Relaxed structures: CaMgSb

Films of CaMgSb with (100) faces were cut to different thicknesses. Each has the bulk's composition, and bare surfaces. Indices refer to the conventional cell of the ordered crystal (I4/mmm). The in-plane lattice was held at the bulk's, and all atoms relaxed.

The (100) surface of CaMgSb (I4/mmm), 4.4 Å film, relaxed in r2SCAN:
12
Lattice="16.1223 0 0 0 4.4589 0 0 0 15.208" pbc="T T F"
Mg 8.061 0 6.385
Mg 0 0 6.6
Ca 5.213 2.229 6.553
Ca 10.909 2.229 6.553
Sb 2.035 2.229 6.688
Sb 14.087 2.229 6.688
Sb 6.026 0 8.52
Sb 10.096 0 8.52
Mg 8.061 2.229 8.608
Ca 2.848 0 8.655
Ca 13.274 0 8.655
Mg 0 2.229 8.823

The (100) surface of CaMgSb (I4/mmm), 4.4 Å film, relaxed in PBEsol:
12
Lattice="15.9998 0 0 0 4.4157 0 0 0 15.208" pbc="T T F"
Mg 8 0 6.353
Mg 0 0 6.602
Ca 5.173 2.208 6.559
Ca 10.827 2.208 6.559
Sb 2.02 2.208 6.69
Sb 13.98 2.208 6.69
Sb 5.98 0 8.518
Sb 10.02 0 8.518
Ca 2.827 0 8.649
Ca 13.173 0 8.649
Mg 8 2.208 8.606
Mg 0 2.208 8.855

The (100) surface of CaMgSb (I4/mmm), 6.6 Å film, relaxed in r2SCAN:
18
Lattice="16.1223 0 0 0 4.4589 0 0 0 17.4159" pbc="T T F"
Mg 0 0 6.226
Sb 2.004 2.229 6.442
Sb 14.119 2.229 6.442
Mg 8.061 0 6.501
Ca 5.142 2.229 6.574
Ca 10.981 2.229 6.574
Ca 2.618 0 8.708
Sb 5.855 0 8.708
Sb 10.268 0 8.708
Ca 13.504 0 8.708
Mg 0 2.229 8.708
Mg 8.061 2.229 8.708
Ca 5.142 2.229 10.842
Ca 10.981 2.229 10.842
Mg 8.061 0 10.915
Sb 2.004 2.229 10.974
Sb 14.119 2.229 10.974
Mg 0 0 11.19

The (100) surface of CaMgSb (I4/mmm), 6.6 Å film, relaxed in PBEsol:
18
Lattice="15.9998 0 0 0 4.4157 0 0 0 17.4159" pbc="T T F"
Mg 0 0 6.239
Mg 8 0 6.476
Sb 1.989 2.208 6.45
Sb 14.011 2.208 6.45
Ca 5.107 2.208 6.589
Ca 10.893 2.208 6.589
Ca 2.609 0 8.708
Sb 5.805 0 8.708
Sb 10.195 0 8.708
Ca 13.391 0 8.708
Mg 0 2.208 8.708
Mg 8 2.208 8.708
Ca 5.107 2.208 10.827
Ca 10.893 2.208 10.827
Mg 8 0 10.94
Sb 1.989 2.208 10.966
Sb 14.011 2.208 10.966
Mg 0 0 11.177

The (100) surface of CaMgSb (I4/mmm), 8.8 Å film, relaxed in r2SCAN:
24
Lattice="16.1223 0 0 0 4.4589 0 0 0 19.6239" pbc="T T F"
Mg 0 0 6.366
Mg 8.061 0 6.482
Sb 2.033 2.229 6.489
Ca 5.14 2.229 6.519
Ca 10.982 2.229 6.519
Sb 14.09 2.229 6.489
Sb 5.936 0 8.568
Sb 10.186 0 8.568
Mg 0 2.229 8.591
Ca 2.672 0 8.656
Ca 13.45 0 8.656
Mg 8.061 2.229 8.813
Mg 0 0 10.811
Mg 8.061 0 11.032
Ca 5.389 2.229 10.968
Ca 10.733 2.229 10.968
Sb 2.125 2.229 11.055
Sb 13.997 2.229 11.055
Ca 2.921 0 13.105
Sb 6.028 0 13.135
Sb 10.094 0 13.135
Ca 13.201 0 13.105
Mg 0 2.229 13.142
Mg 8.061 2.229 13.257

The (100) surface of CaMgSb (I4/mmm), 8.8 Å film, relaxed in PBEsol:
24
Lattice="15.9998 0 0 0 4.4157 0 0 0 19.6239" pbc="T T F"
Mg 0 0 6.377
Mg 8 0 6.457
Sb 2.022 2.208 6.497
Ca 5.125 2.208 6.549
Ca 10.875 2.208 6.549
Sb 13.978 2.208 6.497
Sb 5.879 0 8.603
Sb 10.121 0 8.603
Mg 0 2.208 8.617
Ca 2.667 0 8.679
Ca 13.333 0 8.679
Mg 8 2.208 8.808
Mg 0 0 10.816
Ca 5.333 2.208 10.945
Ca 10.667 2.208 10.945
Mg 8 0 11.006
Sb 2.121 2.208 11.021
Sb 13.879 2.208 11.021
Ca 2.875 0 13.074
Sb 5.978 0 13.127
Sb 10.022 0 13.127
Ca 13.125 0 13.074
Mg 0 2.208 13.167
Mg 8 2.208 13.246
